Relaxed structures: VNi2Al3

In VNi2Al3, a fraction x of the Al atoms was replaced by Ga. Every composition used one cell of 12 atoms with 6 of these sites, and the atoms and the lattice relaxed.

VNi2Al3 (P4/mmm), relaxed in SG4 (VASP):
{"group": "P4/mmm", "cell": {"a": 2.774, "c": 9.748}, "sites": [["Al", "1d", 0.5, 0.5, 0.5], ["Al", "2h", 0.5, 0.5, 0.1917], ["Ni", "2g", 0, 0, 0.3453], ["V", "1a", 0, 0, 0]]}

VNi2Al3 (P4/mmm), relaxed in rVV10 (VASP):
{"group": "P4/mmm", "cell": {"a": 2.804, "c": 9.852}, "sites": [["Al", "1d", 0.5, 0.5, 0.5], ["Al", "2h", 0.5, 0.5, 0.1905], ["Ni", "2g", 0, 0, 0.3446], ["V", "1a", 0, 0, 0]]}

VNi2Al3 (P4/mmm), relaxed in HSE06 (our DFT code):
{"group": "P4/mmm", "cell": {"a": 2.774, "c": 9.726}, "sites": [["Al", "1d", 0.5, 0.5, 0.5], ["Al", "2h", 0.5, 0.5, 0.1922], ["Ni", "2g", 0, 0, 0.3446], ["V", "1a", 0, 0, 0]]}

VNi2Al2Ga (I4/mmm), relaxed in PBEsol (our DFT code):
{"group": "I4/mmm", "cell": {"a": 3.861, "c": 19.96}, "sites": [["Al", "2a", 0, 0, 0], ["Al", "2b", 0, 0, 0.5], ["Al", "4e", 0, 0, 0.3462], ["Ga", "4e", 0, 0, 0.1572], ["Ni", "8g", 0, 0.5, 0.0771], ["V", "4d", 0, 0.5, 0.25]]}

V2Ni4Al3Ga3 (I4/mmm), relaxed in PBEsol (our DFT code):
{"group": "I4/mmm", "cell": {"a": 3.837, "c": 20.231}, "sites": [["Al", "2a", 0, 0, 0], ["Al", "4e", 0, 0, 0.3455], ["Ga", "2b", 0, 0, 0.5], ["Ga", "4e", 0, 0, 0.1575], ["Ni", "8g", 0, 0.5, 0.0776], ["V", "4d", 0, 0.5, 0.25]]}

V2Ni4Al3Ga3 (I4/mmm), relaxed in SG4 (VASP):
{"group": "I4/mmm", "cell": {"a": 3.845, "c": 20.218}, "sites": [["Al", "2a", 0, 0, 0], ["Al", "4e", 0, 0, 0.3456], ["Ga", "2b", 0, 0, 0.5], ["Ga", "4e", 0, 0, 0.1574], ["Ni", "8g", 0, 0.5, 0.0776], ["V", "4d", 0, 0.5, 0.25]]}

V2Ni4Al3Ga3 (I4/mmm), relaxed in rVV10 (VASP):
{"group": "I4/mmm", "cell": {"a": 3.897, "c": 20.551}, "sites": [["Al", "2a", 0, 0, 0], ["Al", "4e", 0, 0, 0.345], ["Ga", "2b", 0, 0, 0.5], ["Ga", "4e", 0, 0, 0.1581], ["Ni", "8g", 0, 0.5, 0.0778], ["V", "4d", 0, 0.5, 0.25]]}

V2Ni4Al3Ga3 (I4/mmm), relaxed in HSE06 (our DFT code):
{"group": "I4/mmm", "cell": {"a": 3.861, "c": 20.133}, "sites": [["Al", "2a", 0, 0, 0], ["Al", "4e", 0, 0, 0.3461], ["Ga", "2b", 0, 0, 0.5], ["Ga", "4e", 0, 0, 0.1574], ["Ni", "8g", 0, 0.5, 0.0774], ["V", "4d", 0, 0.5, 0.25]]}

V2Ni4AlGa5 (I4/mmm), relaxed in PBEsol (our DFT code):
{"group": "I4/mmm", "cell": {"a": 3.844, "c": 20.117}, "sites": [["Al", "2a", 0, 0, 0], ["Ga", "2b", 0, 0, 0.5], ["Ga", "4e", 0, 0, 0.1569], ["Ga", "4e", 0, 0, 0.3428], ["Ni", "8g", 0, 0.5, 0.078], ["V", "4d", 0, 0.5, 0.25]]}

VNi2Ga3 (P4/mmm), relaxed in r2SCAN (our DFT code):
{"group": "P4/mmm", "cell": {"a": 2.722, "c": 10.152}, "sites": [["Ga", "1d", 0.5, 0.5, 0.5], ["Ga", "2h", 0.5, 0.5, 0.1862], ["Ni", "2g", 0, 0, 0.3443], ["V", "1a", 0, 0, 0]]}

VNi2Ga3 (P4/mmm), relaxed in PBEsol (our DFT code):
{"group": "P4/mmm", "cell": {"a": 2.714, "c": 10.107}, "sites": [["Ga", "1d", 0.5, 0.5, 0.5], ["Ga", "2h", 0.5, 0.5, 0.1852], ["Ni", "2g", 0, 0, 0.3434], ["V", "1a", 0, 0, 0]]}

VNi2Ga3 (P4/mmm), relaxed in SG4 (VASP):
{"group": "P4/mmm", "cell": {"a": 2.72, "c": 10.111}, "sites": [["Ga", "1d", 0.5, 0.5, 0.5], ["Ga", "2h", 0.5, 0.5, 0.1853], ["Ni", "2g", 0, 0, 0.3435], ["V", "1a", 0, 0, 0]]}

VNi2Ga3 (P4/mmm), relaxed in HSE06 (our DFT code):
{"group": "P4/mmm", "cell": {"a": 2.722, "c": 10.176}, "sites": [["Ga", "1d", 0.5, 0.5, 0.5], ["Ga", "2h", 0.5, 0.5, 0.1863], ["Ni", "2g", 0, 0, 0.3448], ["V", "1a", 0, 0, 0]]}
